Computed properties of Ti2TaNi2Al11 (P4mm)

The starting structure is that of Ti5Al11 (P4mm), with 2/5 of the Ti replaced by Ni and 1/5 of the Ti replaced by Ta in one ordered arrangement.

The geometry is from PBE (VASP, 450 eV cutoff) under symmetry constraints. Values from the machine-learned potential PET-OMat-S follow a separate relaxation.

Computing times, on virtual CPUs of a shared server
Method | k-points | One run
PBE (VASP) | 8×8×2 | 3.1 min on 4 CPUs
PET-OMat-S | n/a | under 1 s on 1 CPU
One run is the wall time to compute the 16-atom cell from scratch, at fixed geometry with those k-points, plus any analysis of its bands, orbitals and charges, which differs between methods.

The density of states is a broadened average over interpolated bands, and can be 20% or more from the value at the Fermi level itself. The properties listed below are for a state with no moment on Ni.

The crystal is tetragonal (P4mm). Its primitive cell in POSCAR format:
Ti2TaNi2Al11
1.0
0 0 3.8997
-3.8997 0 0
0 -15.8685 0
Al Ti Ni Ta
11 2 2 1
Direct
0.5 0 0.9995
0 0.5 0.4988
0.5 0 0.4988
0 0.5 0.9995
0 0.5 0.2411
0.5 0 0.7586
0.5 0 0.2411
0 0.5 0.7586
0 0 0.6274
0 0 0.3713
0.5 0.5 0.8803
0.5 0.5 0.3717
0.5 0.5 0.6252
0 0 0.8741
0 0 0.1337
0.5 0.5 0.1203

Property | PBE | PET-OMat-S
Formation energy (eV/atom) | −0.349 | −0.334
Volume per atom (Å³) | 15.08 | 15.03
Bulk modulus (GPa) | n/a | 113
Density of states within 0.4 eV of E_F (states/eV per atom) | 0.41 | n/a

It has no band gap in PBE, and the states at the Fermi level are mainly Ti d and Ni d. The force field EAM disagrees on the bulk modulus, giving 73 GPa.

At 0 K, PET-OMat-S finds a vibration that is very soft or unstable.